Relaxed structures: La4Cu4O4SSe3

In La4Cu4O4SSe3, one La atom in 8 (site 3 of 3) was replaced by Gd or Lu. All runs used one cell of 32 atoms, in which the atoms and the lattice relaxed.

Gd substituting for La (site 3 of 3) in La4Cu4O4SSe3 (P4mm), 1 in 8, spin-polarized, relaxed in PBEsol:
{"group": "Fmm2", "cell": {"a": 11.268, "b": 11.28, "c": 17.103}, "sites": [["Cu", "16e", 0.1177, 0.1303, 0.9323], ["Cu", "16e", 0.1195, 0.1314, 0.4322], ["Gd", "4a", 0, 0, 0.1113], ["La", "4a", 0, 0, 0.6041], ["La", "8b", 0.25, 0.25, 0.1036], ["La", "8c", 0, 0.2496, 0.2489], ["La", "8d", 0.2496, 0, 0.2495], ["O", "16e", 0.1229, 0.1231, 0.1756], ["O", "16e", 0.1254, 0.1255, 0.6769], ["S", "8c", 0, 0.2499, 0.013], ["Se", "4a", 0, 0, 0.3455], ["Se", "4a", 0, 0, 0.8439], ["Se", "8b", 0.25, 0.25, 0.3446], ["Se", "8d", 0.2482, 0, 0.0109]]}

Gd substituting for La (site 3 of 3) in La4Cu4O4SSe3 (P4mm), 1 in 8, spin-polarized, relaxed in r2SCAN:
{"group": "Fmm2", "cell": {"a": 11.383, "b": 11.393, "c": 17.449}, "sites": [["Cu", "16e", 0.1169, 0.1307, 0.9322], ["Cu", "16e", 0.1188, 0.1323, 0.4322], ["Gd", "4a", 0, 0, 0.1127], ["La", "4a", 0, 0, 0.6053], ["La", "8b", 0.25, 0.25, 0.1047], ["La", "8c", 0, 0.2496, 0.2477], ["La", "8d", 0.2496, 0, 0.2483], ["O", "16e", 0.1228, 0.123, 0.1756], ["O", "16e", 0.1254, 0.1255, 0.6768], ["S", "8c", 0, 0.2496, 0.0126], ["Se", "4a", 0, 0, 0.3464], ["Se", "4a", 0, 0, 0.8446], ["Se", "8b", 0.25, 0.25, 0.3454], ["Se", "8d", 0.2481, 0, 0.0098]]}

Lu substituting for La (site 3 of 3) in La4Cu4O4SSe3 (P4mm), 1 in 8, relaxed in PBEsol:
{"group": "Fmm2", "cell": {"a": 11.235, "b": 11.264, "c": 17.11}, "sites": [["Cu", "16e", 0.1173, 0.1311, 0.9324], ["Cu", "16e", 0.1206, 0.1299, 0.4323], ["La", "4a", 0, 0, 0.6036], ["La", "8b", 0.25, 0.25, 0.103], ["La", "8c", 0, 0.2497, 0.2488], ["La", "8d", 0.2497, 0, 0.2494], ["Lu", "4a", 0, 0, 0.1177], ["O", "16e", 0.1215, 0.1218, 0.1747], ["O", "16e", 0.1257, 0.1257, 0.6767], ["S", "8c", 0, 0.2483, 0.5127], ["Se", "4a", 0, 0, 0.345], ["Se", "4a", 0, 0, 0.8439], ["Se", "8b", 0.25, 0.25, 0.3441], ["Se", "8d", 0.2461, 0, 0.0115]]}

Lu substituting for La (site 3 of 3) in La4Cu4O4SSe3 (P4mm), 1 in 8, relaxed in r2SCAN:
{"group": "Fmm2", "cell": {"a": 11.345, "b": 11.373, "c": 17.454}, "sites": [["Cu", "16e", 0.1165, 0.1315, 0.9323], ["Cu", "16e", 0.1201, 0.1305, 0.4324], ["La", "4a", 0, 0, 0.6046], ["La", "8b", 0.25, 0.25, 0.104], ["La", "8c", 0, 0.2497, 0.2477], ["La", "8d", 0.2497, 0, 0.2482], ["Lu", "4a", 0, 0, 0.1195], ["O", "16e", 0.1212, 0.1215, 0.1748], ["O", "16e", 0.1258, 0.1258, 0.6765], ["S", "8c", 0, 0.2483, 0.5123], ["Se", "4a", 0, 0, 0.3458], ["Se", "4a", 0, 0, 0.8445], ["Se", "8b", 0.25, 0.25, 0.3449], ["Se", "8d", 0.2458, 0, 0.0105]]}
